Computed properties of TiNiPb (F-43m)

This crystal was derived from HfPtPb (F-43m) by replacing Hf by Ti, then replacing Pt by Ni.

How was it computed?
The geometry is from r2SCAN (VASP, 450 eV cutoff) under symmetry constraints. Values from the hybrid HSE06 (VASP) and PBEsol (VASP) follow a separate relaxation.

Computing times, on virtual CPUs of a shared Intel Xeon server
Method | k-points | One run
r2SCAN (VASP) | 8×8×8 | not given
r2SCAN (GPAW) | 8×8×8 | 94 s on 2 CPUs
PBEsol (VASP) | 8×8×8 | not given
SCAN+rVV10 (VASP) | 8×8×8 | not given
SCAN (GPAW) | 8×8×8 | 2.2 min on 2 CPUs
r2SCAN0 (VASP) | 4×4×4 | not given
HSE06 (VASP) | 4×4×4 | not given
RPA@r2SCAN (VASP) | n/a | not given
One run is the wall time to compute the 3-atom cell from scratch, at fixed geometry with those k-points, plus any analysis of its bands, orbitals and charges, which differs between methods. Semilocal runs correct the energies, forces and stresses of r2SCAN0 (VASP) and HSE06 (VASP) for a coarse k-mesh, and a single run's time leaves them out. The RPA's time for a cell covers about twenty starts of its program, on the primitive cell and several k-meshes, which count as one run.

The properties listed below are for a state with no moment on Ni. Spin-orbit coupling is left out of the properties listed below, though the crystal holds Pb. The HSE06 k-mesh is coarse, which can put its gap about 0.05 eV off.

What does the calculation predict?
Property | r2SCAN | HSE06 | PBEsol
Band gap (eV) | 0.39 | 0.46 | 0.33
Formation energy (eV/atom) | −0.306 | −0.303 | −0.270
Volume per atom (Å³) | 18.04 | 17.69 | 17.69
Bulk modulus (GPa) | 125 | n/a | 126
Harmonic-mean electron mass (m_e) | 0.788 | 0.511 | 0.743
Harmonic-mean hole mass (m_e) | 0.76 | 0.69 | 0.82

In r2SCAN the gap is indirect; the valence edge is mainly Ti d; the conduction edge is mainly Ti d and Ni d. The force field EAM disagrees on the volume per atom, giving 22.12 Å³. r2SCAN0 typically makes a semiconductor's gap 0.7 eV too wide. The hybrid r2SCAN0 in the program VASP disagrees on the band gap, giving 1.15 eV.

What is known of its stability?
At 0 K, PBEsol finds no imaginary vibration at the zone centre. The RPA's numerical error is about 5 meV per atom in a crystal with a clear gap and 15 in one without, or at times three times that, so it doesn't resolve smaller differences. Its formation energies count from magnetic elements whose own energies can be 0.1 to 0.2 eV per atom off. In RPA@r2SCAN (VASP), at the r2SCAN geometry, this crystal's formation energy from the elements is −0.290 eV/atom.

Where are the atoms?
The crystal is cubic, F-43m (No. 216), with a = 6.005 Å. Its sites are Ti 4a (0, 0, 0); Ni 4c (1/4, 1/4, 1/4); Pb 4b (0, 0, 1/2).